Relaxed structures: InAs

In InAs, a fraction x of the In atoms was replaced by Ga. Every composition used one cell of 12 atoms with 6 of these sites, and the atoms and the lattice relaxed.

InGaAs2 (Cm), relaxed in r2SCAN (our DFT code):
{"group": "Cm", "cell": {"a": 7.188, "b": 12.452, "c": 6.826, "beta": 90.01}, "sites": [["As", "2a", 0.1486, 0.5, 0.1371], ["As", "2a", 0.4821, 0.5, 0.6129], ["As", "4b", 0.0081, 0.3422, 0.6385], ["As", "4b", 0.1766, 0.1758, 0.1118], ["Ga", "2a", 0.1605, 0.5, 0.5006], ["Ga", "4b", 0.0032, 0.3361, 0], ["In", "2a", 0.4951, 0.5, 0.9994], ["In", "4b", 0.169, 0.1695, 0.4986]]}

InGaAs2 (Cm), relaxed in SCAN+rVV10 (VASP):
{"group": "Cm", "cell": {"a": 7.158, "b": 12.402, "c": 6.8, "beta": 90.06}, "sites": [["As", "2a", 0.0164, 0, 0.863], ["As", "2a", 0.1853, 0.5, 0.3864], ["As", "4b", 0.1602, 0.158, 0.3623], ["As", "4b", 0.4887, 0.1755, 0.8883], ["Ga", "2a", 0.0074, 0, 0.499], ["Ga", "4b", 0.1616, 0.164, 0.0001], ["In", "2a", 0.1704, 0.5, 0.9994], ["In", "4b", 0.4997, 0.1694, 0.5016]]}

InGaAs2 (Cm), relaxed in HISS (our DFT code):
{"group": "Cm", "cell": {"a": 7.147, "b": 12.381, "c": 6.786, "beta": 90.01}, "sites": [["As", "2a", 0.1495, 0.5, 0.1364], ["As", "2a", 0.4828, 0.5, 0.6135], ["As", "4b", 0.0078, 0.3419, 0.6378], ["As", "4b", 0.1761, 0.1754, 0.1124], ["Ga", "2a", 0.1608, 0.5, 0.5005], ["Ga", "4b", 0.0031, 0.3359, 0], ["In", "2a", 0.4954, 0.5, 0.9994], ["In", "4b", 0.1688, 0.1694, 0.4987]]}

InGaAs2 (Cm), relaxed in LDA (CP2K):
{"group": "Cm", "cell": {"a": 7.12, "b": 12.34, "c": 6.768, "beta": 90.0}, "sites": [["As", "2a", 0.1491, 0.5, 0.1368], ["As", "2a", 0.4822, 0.5, 0.6135], ["As", "4b", 0.0079, 0.3421, 0.6384], ["As", "4b", 0.1765, 0.1756, 0.112], ["Ga", "2a", 0.1604, 0.5, 0.4998], ["Ga", "4b", 0.0034, 0.336, 0.0001], ["In", "2a", 0.4954, 0.5, 0.9997], ["In", "4b", 0.1687, 0.1695, 0.4984]]}

GaAs (P63mc), relaxed in SCAN+rVV10 (VASP):
{"group": "P6_3mc", "cell": {"a": 3.976, "c": 6.571}, "sites": [["As", "2b", "1/3", "2/3", 0.1257], ["Ga", "2b", "1/3", "2/3", 0.4989]]}
